Crystal record: In2S2Te (I41md)

This crystal was modelled from Ga2S2Te (I41md) by replacing Ga by In.

How was it computed?
VASP relaxed the cell in r2SCAN, with PBE PAW potentials (S, In_d, Te), a 450 eV cutoff, Gaussian smearing of 0.02 eV. That geometry also served for the hybrid HSE06@PBE (GPAW). A copy was also relaxed with PBEsol (GPAW) and the machine-learned potential SevenNet-0.

Computing times, on virtual CPUs of a shared Intel Xeon server
Method | k-points | One run
r2SCAN (VASP) | 5×5×5 | not given
r2SCAN (GPAW) | 5×5×5 | 14 min on 8 CPUs
PBEsol (GPAW) | 5×5×5 | 3.5 min on 2 CPUs
TPSS (VASP) | 5×5×5 | not given
HSE06@PBE (GPAW) | 3×3×3 | 3.1 min on 4 CPUs
SevenNet-0 | n/a | under 1 s on 1 CPU
One run is the wall time to compute the 10-atom cell from scratch, at fixed geometry with those k-points, plus any analysis of its bands, orbitals and charges, which differs between methods.

Spin-orbit coupling is left out of the properties listed below, though the crystal holds Te. The formation energy's elemental references include the S8 molecule.

What does the calculation predict?
Property | Method and value
Band gap (eV) | r2SCAN gives 1.99, HSE06@PBE gives 2.36, PBEsol gives 1.55
Formation energy (eV/atom) | r2SCAN gives −0.648, PBEsol gives −0.463, SevenNet-0 gives −0.505
Volume per atom (Å³) | r2SCAN gives 32.19, PBEsol gives 30.79, SevenNet-0 gives 34.27
Bulk modulus (GPa) | SevenNet-0 gives 14
Harmonic-mean electron mass (m_e) | r2SCAN gives 0.247, PBEsol gives 0.204
Harmonic-mean hole mass (m_e) | r2SCAN gives 2.21

In r2SCAN the gap is indirect; the valence edge is mainly Te p.

What is known of its stability?
At 0 K, SevenNet-0 finds no imaginary vibration in a supercell of 80 atoms.

Where are the atoms?
{"space_group": "I41md (No. 109)", "abc_angstrom": [7.622, 7.622, 11.081], "angles": [90, 90, 90], "sites": [["S", "8b", 0.2592, 0, 0.6158], ["In", "8b", 0, 0.2724, 0.0887], ["Te", "4a", 0, 0, 0.2493]]}

In has 3 S at 2.48 to 2.54 and 1 Te at 2.73 Å.